Relaxed structures: AuAsO4

One point defect at a time was put into AuAsO4: As vacancy; O interstitial. The perfect cell has 48 atoms. Its lattice was held, and the atoms relaxed.

AuAsO4 (I-4), relaxed in r2SCAN+rVV10:
{"group": "I-4", "cell": {"a": 6.009, "c": 4.389}, "sites": [["As", "2d", 0, 0.5, 0.75], ["Au", "2a", 0, 0, 0], ["O", "8g", 0.1201, 0.6918, 0.9837]]}

A neutral As vacancy in AuAsO4 (I-4), 48-atom cell, spin-polarized, relaxed in r2SCAN:
{"group": "I-4", "cell": {"a": 12.07, "c": 8.943}, "sites": [["As", "2d", 0, 0.5, 0.75], ["As", "4e", 0, 0, 0.2546], ["As", "8g", 0.248, 0.2517, 0.4952], ["Au", "8g", 0.0002, 0.7501, 0.6241], ["Au", "8g", 0.0024, 0.2507, 0.1177], ["O", "8g", 0.0581, 0.4041, 0.6345], ["O", "8g", 0.0584, 0.3963, 0.1098], ["O", "8g", 0.0594, 0.9036, 0.6314], ["O", "8g", 0.0598, 0.9026, 0.1444], ["O", "8g", 0.152, 0.689, 0.1189], ["O", "8g", 0.1542, 0.1928, 0.613], ["O", "8g", 0.1544, 0.1879, 0.1064], ["O", "8g", 0.1548, 0.6926, 0.6187]]}

A neutral As vacancy in AuAsO4 (I-4), 48-atom cell, spin-polarized, relaxed in PBEsol:
{"group": "I-4", "cell": {"a": 12.053, "c": 9.009}, "sites": [["As", "2a", 0, 0, 0], ["As", "4f", 0, 0.5, 0.5008], ["As", "8g", 0.2478, 0.2504, 0.7521], ["Au", "8g", 0.0013, 0.2433, 0.3686], ["Au", "8g", 0.0023, 0.75, 0.8756], ["O", "8g", 0.0512, 0.9036, 0.3642], ["O", "8g", 0.0579, 0.3998, 0.3906], ["O", "8g", 0.0581, 0.4026, 0.8831], ["O", "8g", 0.0614, 0.9037, 0.8859], ["O", "8g", 0.1506, 0.1904, 0.8667], ["O", "8g", 0.1509, 0.6938, 0.3594], ["O", "8g", 0.1553, 0.6898, 0.8677], ["O", "8g", 0.1569, 0.1884, 0.3673]]}

A neutral As vacancy in AuAsO4 (I-4), 48-atom cell, spin-polarized, relaxed in r2SCAN+rVV10:
{"group": "I-4", "cell": {"a": 12.018, "c": 8.779}, "sites": [["As", "2b", 0, 0, 0.5], ["As", "4f", 0, 0.5, 0.0028], ["As", "8g", 0.2484, 0.7513, 0.2455], ["Au", "8g", 0.0001, 0.7499, 0.3742], ["Au", "8g", 0.002, 0.7519, 0.8699], ["O", "8g", 0.0586, 0.8984, 0.866], ["O", "8g", 0.0592, 0.9045, 0.382], ["O", "8g", 0.0603, 0.4036, 0.381], ["O", "8g", 0.0606, 0.4025, 0.8908], ["O", "8g", 0.1529, 0.1878, 0.8708], ["O", "8g", 0.1543, 0.1906, 0.3694], ["O", "8g", 0.1544, 0.6912, 0.3648], ["O", "8g", 0.1544, 0.688, 0.8597]]}

A neutral O interstitial in AuAsO4 (I-4), 48-atom cell, relaxed in r2SCAN:
49
Lattice="0 0 -8.9427 -6.0349 -6.0349 4.4714 -6.0349 6.0349 -4.4714" pbc="T T T"
O -7.205 3.737 -11.269
O -10.23 0.656 -9.011
O -5.252 4.2 -8.868
Au -6.047 0.039 -8.808
O -6.712 1.897 -8.813
O -4.197 0.848 -8.737
As -5.949 3.057 -7.812
Au -8.956 2.913 -6.921
O -7.141 3.715 -6.815
Au -9.08 -2.983 -6.674
Au -3.023 -3.015 -6.674
O -7.223 -2.294 -6.749
O -4.841 2.388 -6.705
O -3.713 -1.152 -6.606
O -9.776 -1.128 -6.589
O -2.271 1.164 -6.6
O -8.217 1.09 -6.508
As -2.996 0.005 -5.582
As -9.024 -0.015 -5.53
O -1.786 -0.716 -4.632
O -4.18 0.706 -4.579
O -5.433 -1.918 -4.529
O -7.902 -0.75 -4.476
Au -12.025 0.025 -4.468
Au -6.043 -0.034 -4.469
O -10.177 0.75 -4.532
Au -6.058 5.989 -4.469
O -6.781 -4.23 -4.4
O -5.326 4.141 -4.357
O -6.746 1.822 -4.321
As -6.029 -3.056 -3.411
As -6.041 2.993 -3.32
O -3.436 -1.313 -2.901
O -4.817 -3.764 -2.458
O -7.121 -2.356 -2.305
O -4.887 2.316 -2.266
Au -8.998 -3.013 -2.208
O -9.718 -1.162 -2.14
O -8.333 1.172 -2.09
O -2.352 1.189 -2.061
O -4.204 -0.814 -1.816
As -9.043 -0.008 -1.094
As -3.088 0.201 -0.897
O -7.877 -0.715 -0.071
O -1.914 -0.729 -0.112
O -6.741 -4.167 0.147
O -5.335 -1.823 0.223
As -6.046 -3.014 1.196
O -4.881 -3.741 2.206

A neutral O interstitial in AuAsO4 (I-4), 48-atom cell, relaxed in PBEsol:
49
Lattice="0 0 -9.0088 -6.0264 -6.0264 4.5044 -6.0264 6.0264 -4.5044" pbc="T T T"
O -7.198 3.739 -11.34
O -10.211 0.659 -9.072
Au -6.03 0.04 -8.876
O -6.706 1.887 -8.887
O -5.245 4.204 -8.945
O -4.193 0.855 -8.778
As -5.943 3.055 -7.872
Au -8.953 2.903 -6.978
O -7.147 3.714 -6.867
O -7.218 -2.278 -6.795
Au -9.064 -2.98 -6.723
Au -3.015 -3.01 -6.723
O -3.712 -1.158 -6.664
O -4.832 2.39 -6.741
O -9.77 -1.135 -6.649
O -8.195 1.098 -6.553
O -2.262 1.169 -6.65
As -9.017 -0.016 -5.574
As -2.996 0.004 -5.621
O -5.435 -1.913 -4.594
O -1.79 -0.716 -4.64
O -4.191 0.709 -4.609
O -10.178 0.757 -4.568
O -7.892 -0.754 -4.502
Au -12.015 0.026 -4.498
Au -6.042 -0.035 -4.508
Au -6.038 5.978 -4.498
O -6.776 -4.237 -4.45
O -6.744 1.813 -4.352
O -5.306 4.137 -4.391
As -6.023 -3.052 -3.45
As -6.029 2.987 -3.339
O -3.479 -1.322 -2.917
O -4.809 -3.775 -2.485
O -7.114 -2.35 -2.323
O -4.869 2.303 -2.271
Au -8.985 -3.007 -2.227
O -9.704 -1.164 -2.17
O -8.31 1.178 -2.119
O -2.331 1.195 -2.079
O -4.195 -0.82 -1.81
As -9.022 -0.007 -1.107
As -3.068 0.215 -0.887
O -7.849 -0.723 -0.075
O -1.889 -0.729 -0.095
O -6.74 -4.164 0.145
O -5.313 -1.814 0.222
As -6.034 -3.009 1.206
O -4.863 -3.744 2.227

A neutral O interstitial in AuAsO4 (I-4), 48-atom cell, relaxed in r2SCAN+rVV10:
49
Lattice="0 0 -8.7786 -6.0092 -6.0092 4.3893 -6.0092 6.0092 -4.3893" pbc="T T T"
O -7.175 3.735 -11.053
O -10.194 0.666 -8.826
O -6.699 1.89 -8.663
O -5.21 4.178 -8.722
Au -6.026 0.037 -8.643
O -4.186 0.859 -8.566
As -5.919 3.042 -7.667
Au -8.911 2.902 -6.788
O -7.103 3.714 -6.672
Au -9.043 -2.972 -6.557
O -7.193 -2.274 -6.612
O -4.821 2.364 -6.558
Au -3.01 -3.002 -6.549
O -9.746 -1.123 -6.485
O -3.71 -1.146 -6.495
O -2.245 1.16 -6.491
O -8.167 1.077 -6.411
As -2.979 0.006 -5.477
As -8.982 -0.018 -5.43
O -5.392 -1.909 -4.45
O -1.766 -0.729 -4.544
O -4.157 0.719 -4.476
O -7.865 -0.762 -4.379
Au -11.965 0.023 -4.388
Au -6.014 -0.034 -4.386
O -10.124 0.762 -4.433
Au -6.041 5.964 -4.39
O -6.767 -4.207 -4.328
O -6.732 1.815 -4.261
O -5.293 4.125 -4.295
As -6.002 -3.042 -3.339
As -6.017 2.98 -3.264
O -3.402 -1.301 -2.864
O -4.796 -3.752 -2.381
Au -8.96 -2.999 -2.161
O -7.091 -2.33 -2.239
O -4.869 2.29 -2.213
O -9.697 -1.157 -2.112
O -8.285 1.165 -2.061
O -2.333 1.179 -2.048
O -4.216 -0.791 -1.814
As -9.01 -0.008 -1.069
As -3.085 0.198 -0.889
O -7.85 -0.729 -0.052
O -1.919 -0.743 -0.108
O -6.721 -4.152 0.127
O -5.299 -1.818 0.205
As -6.019 -3.005 1.174
O -4.861 -3.741 2.182
